Cubic PtCuTi from first principles

This crystal was modelled from PtCuAl (I-4m2; itself made from Al2Cu by substitution) by replacing Al by Ni, then replacing Ni by Ti.

VASP relaxed the cell in PBEsol, with PBE PAW potentials (Ti_sv, Cu, Pt), a 500 eV cutoff, Gaussian smearing of 0.1 eV. A copy was also relaxed with the machine-learned potential MACE-MPA-0.

Computing times, on virtual CPUs of a shared server
Method | k-points | Work | Runs | Total CPU time
PBEsol (VASP) | 12×12×12 | 5 cells of 3 atoms, relaxed, some with phonons and elastic constants | 75 | 4.8 h
This crystal was computed as one of a series. A total includes any relaxation, mostly from another method's geometry, and further runs for band edges, spin states, other properties or references, whose cells and meshes can differ.

A machine-learned potential finds that this structure, once disturbed, distorts and gains at least 449 meV per atom. The density of states is a broadened average over interpolated bands, and can be 20% or more from the value at the Fermi level itself. The Fermi velocity is from interpolated bands, which at times puts it 10 to 20% too low. Bulk PtCuTi was computed with parallel spins. At its relaxed geometry under PBEsol, the lower of two antiparallel starts ends within 15 meV per magnetic atom, so the true order is left open.

The crystal is cubic (F-43m). Its primitive cell in extended XYZ format, in Å:
3
Lattice="-2.0343 2.0343 2.8769 2.0343 2.0343 2.8769 0 4.0686 0" pbc="T T T"
Ti 0 6.103 4.315
Cu 0 4.069 2.877
Pt 0 2.034 1.438

Property | Method and value
Formation energy (eV/atom) | PBEsol gives −0.097, MACE-MPA-0 gives −0.155
Spin moment per atom (μB) | PBEsol gives 0.29
Volume per atom (Å³) | PBEsol gives 15.87, MACE-MPA-0 gives 16.32
Density of states at E_F (states/eV per atom) | PBEsol gives 1.32
Highest phonon at Γ (cm⁻¹) | PBEsol gives 238, MACE-MPA-0 gives 224
Mean Fermi velocity (10⁵ m/s) | PBEsol gives 2.8

It has no band gap in PBEsol.

At 0 K, PBEsol finds it unstable against strain, though PBEsol in the program GPAW finds no imaginary vibration at the zone centre.